Computed properties of Ba3Mg3CdAu4 (Cm)

Ba3Mg3CdAu4 was built from Ba3Mg4Au4 (Immm) by replacing 25% of the Mg by Cd in an ordered pattern.

Method
r2SCAN: meta-GGA DFT (VASP), gave the structure
PBEsol: plane-wave DFT (GPAW), relaxed for itself
SevenNet-0: machine-learned potential, relaxed for itself

Computing times, on virtual CPUs of a shared Intel Xeon server
Method | k-points | One run
r2SCAN (VASP) | 7×7×7 | not given
r2SCAN (GPAW) | 7×7×7 | 35 min on 8 CPUs
PBEsol (GPAW) | 7×7×7 | 12 min on 8 CPUs
SevenNet-0 | n/a | under 1 s on 1 CPU
One run is the wall time to compute the 11-atom cell from scratch, at fixed geometry with those k-points, plus any analysis of its bands, orbitals and charges, which differs between methods.

The density of states is a broadened average over interpolated bands, and can be 20% or more from the value at the Fermi level itself.

Structure
data_Ba3Mg3CdAu4
_symmetry_space_group_name_H-M 'Cm'
_symmetry_Int_Tables_number 8
_cell_length_a 17.794
_cell_length_b 4.491
_cell_length_c 8.44
_cell_angle_alpha 90
_cell_angle_beta 117.98
_cell_angle_gamma 90
loop_
_atom_site_label
_atom_site_fract_x
_atom_site_fract_y
_atom_site_fract_z
Cd1 0.3216 0 0.0101
Mg1 0.6793 0 0.9947
Mg2 0.3198 0 0.6276
Mg3 0.6799 0 0.3703
Ba1 0.9969 0 0.9995
Ba2 0.8829 0 0.3759
Ba3 0.1185 0 0.6244
Au1 0.5058 0 0.2939
Au2 0.4994 0 0.7155
Au3 0.2222 0 0.2283
Au4 0.7737 0 0.7598

Properties
Property | r2SCAN | PBEsol | SevenNet-0
Formation energy (eV/atom) | −0.627 | −0.566 | −0.603
Volume per atom (Å³) | 27.07 | 26.23 | 28.11
Bulk modulus (GPa) | n/a | n/a | 36
Density of states within 0.4 eV of E_F (states/eV per atom) | 0.52 | 0.54 | n/a

It has no band gap in r2SCAN.

Stability
At 0 K, SevenNet-0 finds no imaginary vibration in a supercell of 44 atoms. Its r2SCAN energy of mixing from Ba3Mg4Au4 and Ba3Cd4Au4 in the Immm structure is −6 meV/atom.